Relaxed structures: CoGe

Shear strain was applied to CoGe between [010] and [100]. The strain is the decrease of the right angle between them, in hundredths of a radian. Only the atoms relaxed in the strained cells.

CoGe (C2/m), +1.5% shear strain between [010] and [100], relaxed in PBE (VASP):
{"group": "P-1", "cell": {"a": 3.759, "b": 4.929, "c": 6.125, "alpha": 98.9, "beta": 107.01, "gamma": 90.14}, "sites": [["Co", "1a", 0, 0, 0], ["Co", "1c", 0, 0.5, 0], ["Co", "2i", 0.1948, 0.326, 0.3925], ["Ge", "2i", 0.185, 0.818, 0.3665], ["Ge", "2i", 0.4318, 0.7195, 0.862]]}

CoGe (C2/m), +3% shear strain between [010] and [100], relaxed in PBE (VASP):
{"group": "P-1", "cell": {"a": 3.759, "b": 4.929, "c": 6.098, "alpha": 98.9, "beta": 106.22, "gamma": 90.28}, "sites": [["Co", "1a", 0, 0, 0], ["Co", "1c", 0, 0.5, 0], ["Co", "2i", 0.1932, 0.326, 0.3925], ["Ge", "2i", 0.1868, 0.8181, 0.3664], ["Ge", "2i", 0.4327, 0.7196, 0.8621]]}

CoGe (C2/m), +4.5% shear strain between [010] and [100], relaxed in PBE (VASP):
{"group": "P-1", "cell": {"a": 3.76, "b": 4.929, "c": 6.072, "alpha": 98.9, "beta": 105.44, "gamma": 90.42}, "sites": [["Co", "1a", 0, 0, 0], ["Co", "1c", 0, 0.5, 0], ["Co", "2i", 0.1917, 0.3261, 0.3926], ["Ge", "2i", 0.1885, 0.8182, 0.3663], ["Ge", "2i", 0.4337, 0.7198, 0.8623]]}
